Computed properties of CdSn3Se4 (Pm-3m)

This crystal was modelled from CdSe (Fm-3m) by replacing 75% of the Cd by Sn in an ordered pattern.

How was it computed?
We optimised the atoms and lattice with plane-wave r2SCAN in VASP, keeping the symmetry. For comparison we relaxed it with PBEsol (VASP) and the machine-learned potential PET-OMAD-S.

Computing times, on virtual CPUs of a shared Intel Xeon server
Method | k-points | One run
r2SCAN (VASP) | 7×7×7 | 2.5 min on 1 CPU
PBEsol (VASP) | 7×7×7 | 63 s on 1 CPU
MS-PBEl (VASP) | 7×7×7 | 2.8 min on 1 CPU
HSE06 (VASP) | 6×6×6 | 9.2 min on 16 CPUs
PET-OMAD-S | n/a | under 1 s on 1 CPU
One run is the wall time to compute the 8-atom cell from scratch, at fixed geometry with those k-points, plus any analysis of its bands, orbitals and charges, which differs between methods. HSE06 (VASP) takes its exact exchange from every second k-point along each axis.

The thermal expansion is from quasi-harmonic theory to first order, for the perfect crystal. Against 85 measured crystals, PBEsol's mean coefficient was typically 8% off in insulators and 12% in metals, mostly too low, and one time in ten a quarter off or more. The phonons were computed in supercells, with k-meshes of their own and a smearing of 0.3 eV. The heat capacity is that of harmonic phonons and any free electrons at the static lattice, with the work of expansion. Against 97 measured crystals, PBEsol's heat capacity was typically 1.5% off, and one time in ten 5% or more.

Where are the atoms?
Cubic, Pm-3m (No. 221), with a = 5.937 Å
Se 3c (0, 1/2, 1/2), 1a (0, 0, 0)
Sn 3d (0, 0, 1/2)
Cd 1b (1/2, 1/2, 1/2)

What does the calculation predict?
Method | Formation energy (eV/atom) | Volume per atom (Å³) | Mean linear thermal expansion coefficient at 300 K (10⁻⁶/K) | Heat capacity at constant pressure at 300 K (J/(K·mol of atoms))
r2SCAN | −0.453 | 26.16 | n/a | n/a
PBEsol | −0.442 | 25.29 | 19.7 | 25.5
PET-OMAD-S | −0.442 | 25.30 | n/a | n/a

It has no band gap in r2SCAN, and the states at the Fermi level are mainly Se p and Sn s. It has none in HSE06 either.

What is known of its stability?
At 0 K, PBEsol finds no imaginary vibration at the zone centre. Its r2SCAN energy of mixing from CdSe and SnSe in the Fm-3m structure is +14 meV/atom.